Tetragonal CuInHf2O6 from first principles

The starting structure is that of PbTiO3 (Pm-3m), with Ti replaced by Hf and Pb replaced by equal parts of Cu and In in one ordered arrangement.

How was it computed?
PBE: plane-wave DFT (Quantum ESPRESSO), gave the structure
SevenNet-l3i5: machine-learned potential, relaxed for itself
SCAN: meta-GGA DFT (VASP), relaxed for itself

Computing times, on virtual CPUs of a shared server
Method | k-points | One run
PBE (Quantum ESPRESSO) | 8×8×4 | 2.9 min on 8 CPUs
SCAN (VASP) | 8×8×4 | not given
SevenNet-l3i5 | n/a | 1.1 s on 1 CPU
One run is the wall time to compute the 10-atom cell from scratch, at fixed geometry with those k-points, plus any analysis of its bands, orbitals and charges, which differs between methods.

A machine-learned potential finds that this structure, once disturbed, distorts and gains at least 400 meV per atom.

What does the calculation predict?
Property | Method and value
Formation energy (eV/atom) | PBE gives −2.020, SevenNet-l3i5 gives −2.075
Volume per atom (Å³) | PBE gives 13.48, SevenNet-l3i5 gives 13.54, SCAN gives 12.88

It has no band gap in PBE, and the states at the Fermi level are mainly O p and Cu d.

What is known of its stability?
At 0 K, SevenNet-l3i5 finds it unstable, with imaginary vibration at the zone centre (down to 203i cm⁻¹).

Where are the atoms?
The crystal is tetragonal (P4/mmm). Its primitive cell in JSON:
{"lattice_angstrom": [[4.0515, 0.0, 0.0], [0.0, 4.0515, 0.0], [0.0, 0.0, 8.2115]], "species": ["O", "O", "O", "O", "O", "O", "Cu", "In", "Hf", "Hf"], "fractional": [[0.0, 0.5, 0.2099], [0.5, 0.0, 0.2099], [0.5, 0.5, 0.0], [0.0, 0.5, 0.7901], [0.5, 0.0, 0.7901], [0.5, 0.5, 0.5], [0.0, 0.0, 0.5], [0.0, 0.0, 0.0], [0.5, 0.5, 0.2486], [0.5, 0.5, 0.7514]]}